Crystal record: Fe3SSe2 (P-6m2)

The starting structure is that of FeSe (P6_3/mmc), with 1/3 of the Se replaced by S in one ordered arrangement.

PBE: plane-wave DFT (VASP), gave the structure

Computing times, on virtual CPUs of a shared server
Method | k-points | One run
PBE (VASP) | 10×10×2 | 3.7 min on 6 CPUs
One run is the wall time to compute the 12-atom cell from scratch, at fixed geometry with those k-points, plus any analysis of its bands, orbitals and charges, which differs between methods.

A machine-learned potential finds that this structure, once disturbed, distorts and gains at least 18 meV per atom. The density of states is a broadened average over interpolated bands, and can be 20% or more from the value at the Fermi level itself. The formation energy's elemental references include the S8 molecule. The spins were started parallel, and another order may lie lower. The k-mesh alone can make changes of about 3% in the density of states, so its trend here is hardly resolved.

Method | Formation energy (eV/atom) | Spin moment per atom (μB) | Volume per atom (Å³) | Density of states within 0.4 eV of E_F (states/eV per atom)
PBE | −0.112 | 1.13 | 15.21 | 1.12

It has no band gap in PBE, and the states at the Fermi level are mainly Fe d. The machine-learned potential PET-OMat-S has no result, as it relaxes the parent to another structure.

The crystal is hexagonal, P-6m2 (No. 187), with a = 3.713 Å, c = 15.291 Å. Its sites are S 2g (0, 0, 0.1612); Fe 2i (2/3, 1/3, 0.2431), 2i (2/3, 1/3, 0.0903), 2i (2/3, 1/3, 0.4179); Se 1c (1/3, 2/3, 0), 2h (1/3, 2/3, 0.3352), 1b (0, 0, 1/2).